Crystal record: Pb2Ti2Te5 (P-3m1)

This crystal was modelled from Ge2V2Te5 (P-3m1; itself made from Ge2Sb2Te5 by substitution) by replacing Ge by Pb, then replacing V by Ti.

The geometry is from rVV10 (420 eV cutoff) under symmetry constraints. Single-point runs followed with r2SCAN+rVV10.

Computing times, on virtual CPUs of a shared Intel Xeon (Granite Rapids) server
Method | k-points | One run
rVV10 | 9×9×2 | 85 s on 1 CPU
r2SCAN+rVV10 | 9×9×2 | 91 s on 1 CPU
One run is the wall time to compute the 9-atom cell from scratch, at fixed geometry with those k-points, plus any analysis of its bands, orbitals and charges, which differs between methods.

The cell's proportions changed by 27% as it relaxed. A machine-learned potential finds that this structure, once disturbed, distorts and gains at least 18 meV per atom. The density of states is a broadened average over interpolated bands, and can be 20% or more from the value at the Fermi level itself. The geometry comes from the rVV10 functional, which tends to make lattice constants too large, by up to about 3%.

Trigonal, P-3m1 (No. 164), with a = 3.929 Å, c = 20.278 Å
Ti 2c (0, 0, 0.3405)
Pb 2d (2/3, 1/3, 0.1112)
Te 1a (0, 0, 0), 2d (1/3, 2/3, 0.2558), 2d (2/3, 1/3, 0.4219)

Property | Method and value
Formation energy (eV/atom) | rVV10 gives −0.441
Volume per atom (Å³) | rVV10 gives 30.13
Density of states at E_F (states/eV per atom) | rVV10 gives 0.66, r2SCAN+rVV10 gives 0.59

It has no band gap in rVV10, and the states at the Fermi level are mainly Ti d.